PdCo3 (Pmmm)

This crystal was modelled from PdNi3 (Pmmm; itself made from Ni by substitution) by replacing Ni by Co.

Method
The geometry is from PBEsol (VASP, 500 eV cutoff) under symmetry constraints. Values from the machine-learned potential PET-OMat-S follow a separate relaxation.

Computing times, on virtual CPUs of a shared server
Method | k-points | One run
PBEsol (VASP) | 14×10×7 | 2.4 min on 2 CPUs
PET-OMat-S | n/a | under 1 s on 1 CPU
One run is the wall time to compute the 4-atom cell from scratch, at fixed geometry with those k-points, plus any analysis of its bands, orbitals and charges, which differs between methods.

The density of states is a broadened average over interpolated bands, and can be 20% or more from the value at the Fermi level itself. The Fermi velocity is from interpolated bands, which at times puts it 10 to 20% too low. The spins were started parallel, and another order may lie lower.

Properties
Formation energy (eV/atom): PBEsol gives 0.063, PET-OMat-S gives 0.047
Spin moment per atom (μB): PBEsol gives 1.37
Volume per atom (Å³): PBEsol gives 11.58, PET-OMat-S gives 12.12
Bulk modulus (GPa): PET-OMat-S gives 168
Density of states at E_F (states/eV per atom): PBEsol gives 1.02
Mean Fermi velocity (10⁵ m/s): PBEsol gives 3.0

It has no band gap in PBEsol, and the states at the Fermi level are mainly Co d.

Stability
At 0 K, PET-OMat-S finds no imaginary vibration in a supercell of 64 atoms. In PBEsol it is unstable against its elements.

Structure
The crystal is orthorhombic (Pmmm). Its primitive cell in extended XYZ format, in Å:
4
Lattice="2.5713 0 0 0 3.4799 0 0 0 5.1781" pbc="T T T"
Co 0 0 3.749
Co 0 0 1.429
Co 1.286 1.74 2.589
Pd 1.286 1.74 0